Magnetic moments of SbCo2GaO6 (R3)

The starting structure is that of InSbNi2O6 (R3), with Ni replaced by Co, and In replaced by Ga.

Method
VASP relaxed the atoms and the lattice in PBE+U, with PBE PAW potentials (O, Co, Ga_d, Sb), a 520 eV cutoff, Gaussian smearing of 0.05 eV, U = 3.32 eV on Co d and 5×5×5 k-points along the computed cell's own vectors. r2SCAN was run once at that geometry, with no U, from the same starting spins. The spins are collinear and spin–orbit coupling is left out, so no moment has an orbital part. An atom's moment is the part within a sphere round it, so the atoms' moments needn't add up to the cell's. In a test, such moments on V to Ni lay typically 0.2 to 0.4 μB from measured ordered moments. In a test, a search of spin orders like the one below ended with antiparallel spins for three in four known antiferromagnets, and with parallel ones for seven in eight ferromagnets.

Computing times, on virtual CPUs of a shared server
Method | k-points | Work | Runs | Total CPU time
PBE+U (VASP) | 5×5×5 | 1 cell of 10 atoms, relaxed | 16 | 9.1 h
r2SCAN (VASP) | 5×5×5 | 1 cell of 10 atoms, fixed geometry | 1 | 16 min
A total includes any relaxation, mostly from another method's geometry, and further runs for band edges, spin states, other properties or references, whose cells and meshes can differ.

The PBE+U formation energy is against the pure elements, each relaxed by the same method but with no U on Co. It includes the fitted corrections of Wang et al. (2021) that the Materials Project uses: −0.687 eV for each O and −1.638 eV for each Co. In a test on known compounds, such values lay typically 0.05 eV per atom from measured enthalpies, and over 0.18 in one case of ten. It doesn't show whether the crystal is stable against other compounds.

Structure
The crystal is trigonal (R3). Its 10-atom cell in fractional coordinates:
a, b, c = 5.5, 5.5, 5.5 Å; α, β, γ = 56.65°, 56.65°, 56.65°
O 0.5889 0.9204 0.1915
O 0.1915 0.5889 0.9204
O 0.9204 0.1915 0.5889
O 0.4187 0.09 0.6912
O 0.6912 0.4187 0.09
O 0.09 0.6912 0.4187
Co 0.0099 0.0099 0.0099
Co 0.514 0.514 0.514
Ga 0.7962 0.7962 0.7962
Sb 0.3028 0.3028 0.3028

Spin moments in μB, in the same order of atoms:
PBE+U: 0.00 0.00 0.00 0.00 0.00 0.00 2.70 −2.70 0.00 0.00
r2SCAN: 0.06 0.06 0.06 0.06 0.06 0.06 −1.07 2.69 −0.01 0.00

Results
Property | Method and value
Net spin moment of the 10-atom cell | PBE+U gives 0.00 μB, r2SCAN gives 2.00 μB
Formation energy | PBE+U gives −1.747 eV/atom
Volume | PBE+U gives 10.86 Å³ per atom

In PBE+U the state given has antiparallel spins that cancel, and a gap at the computed k-points. Its spins started with sizes of 0.6 μB on Co. The crystal was first relaxed from a start with parallel spins, and two other patterns of signs were then tried at that geometry. The lower lay 21 meV per atom of Co below the first state, so it was relaxed in its turn and is the one given. The first had parallel spins, with a net moment of 6.00 μB for this cell. An order that wasn't tried may lie lower. The relaxation kept the symmetry of the atoms and their starting spins. Any distortions of under 0.02 Å were then averaged out. r2SCAN reached another spin state than PBE+U did.